Relaxed structures: PtPdSi2

In PtPdSi2, one Pt atom in 8 was replaced by Cu, Ga or Au. All runs used one cell of 32 atoms, in which the atoms and the lattice relaxed.

Cu substituting for Pt in PtPdSi2 (Pmc21), 1 in 8, relaxed in PBEsol:
32
Lattice="0 5.9916 5.5503 0 -5.9854 5.5437 7.0419 0.0031 5.547" pbc="T T T"
Pd 0.065 0.356 2.787
Si 1.76 1.028 4.565
Pt 1.76 3.338 5.493
Pt 1.76 -2.65 5.579
Pd 0.011 -0.341 5.577
Pd 3.51 -0.341 5.577
Pd 0.007 5.655 5.554
Si 3.542 -4.007 6.51
Si 3.527 1.981 6.54
Si 5.302 -1.007 7.343
Si 1.76 4.956 7.318
Si 1.76 -1.095 7.411
Pd 3.456 -5.63 8.331
Cu 1.76 -3.422 8.262
Pt 5.201 -3.354 8.31
Pd 3.538 0.375 8.34
Pt 5.362 2.634 8.314
Pt 1.76 2.658 8.308
Si 0.074 -1.964 9.282
Si 3.447 -1.964 9.282
Si 7.013 -1.973 9.307
Si 3.55 4.015 9.31
Si 5.265 -4.961 10.104
Si 1.76 1.047 10.1
Si 5.298 1.027 10.108
Pt 5.274 -2.606 11.082
Pd 3.514 -0.331 11.098
Pt 5.289 3.382 11.085
Si 7.02 -4.004 12.057
Si 7.036 1.984 12.087
Si 5.26 -1.004 12.89
Pd 7.025 0.378 13.887

Ga substituting for Pt in PtPdSi2 (Pmc21), 1 in 8, relaxed in PBEsol:
32
Lattice="0 5.999 5.579 0 -5.9836 5.5622 7.0939 0.0077 5.5706" pbc="T T T"
Pd 0.06 0.366 2.788
Si 1.773 0.976 4.71
Pt 1.773 -2.65 5.619
Pd 3.577 -0.351 5.603
Pt 1.773 3.337 5.561
Pd 0.021 5.667 5.587
Si 0 1.995 6.583
Si 3.547 1.995 6.583
Si 1.773 -1.028 7.416
Si 5.351 -1.011 7.388
Si 1.773 4.97 7.363
Ga 1.773 -3.447 8.302
Pt 5.271 -3.359 8.32
Pt 5.369 2.632 8.329
Pd 3.487 -5.617 8.35
Pd 3.562 0.377 8.375
Pt 1.773 2.675 8.37
Si 7.061 -1.965 9.345
Si 0.023 -1.933 9.323
Si 3.524 -1.933 9.323
Si 3.579 4.027 9.353
Si 5.303 -4.953 10.125
Si 5.338 1.038 10.134
Si 1.773 1.058 10.149
Pt 5.275 -2.584 11.11
Pd 3.526 -0.316 11.149
Pt 5.366 3.408 11.119
Pd 7.063 -0.343 11.174
Si 7.003 -4.008 12.033
Si 3.638 1.983 12.041
Si 5.29 -1.003 12.958
Pd 7.079 0.385 13.946

Au substituting for Pt in PtPdSi2 (Pmc21), 1 in 8, relaxed in PBEsol:
32
Lattice="0 6.0003 5.5785 0 -5.9907 5.5682 7.0986 0.0048 5.5734" pbc="T T T"
Pd 0.008 0.325 2.798
Si 1.775 0.984 4.645
Pt 1.775 -2.63 5.57
Pd 3.568 -0.343 5.586
Pt 1.775 3.372 5.564
Pd 0.007 5.674 5.597
Si 0.002 1.992 6.568
Si 3.547 1.992 6.568
Si 1.775 -0.973 7.337
Si 5.33 -1.017 7.373
Si 1.775 4.972 7.379
Au 1.775 -3.403 8.339
Pt 5.295 -3.365 8.34
Pt 5.353 2.631 8.345
Pd 3.542 -5.665 8.367
Pd 3.558 0.355 8.369
Pt 1.775 2.636 8.353
Si 7.089 -1.987 9.352
Si 3.572 -1.938 9.371
Si 3.559 4.008 9.357
Si 7.076 4.057 9.376
Si 5.319 -4.962 10.143
Si 5.329 1.034 10.148
Si 1.775 1.04 10.157
Pt 5.305 -2.604 11.131
Pt 5.343 3.391 11.136
Pd 3.543 -0.317 11.165
Pd 7.08 -0.338 11.16
Si 7.055 -4.015 12.093
Si 3.592 1.98 12.098
Si 5.318 -1.013 12.946
Pd 7.09 0.36 13.943
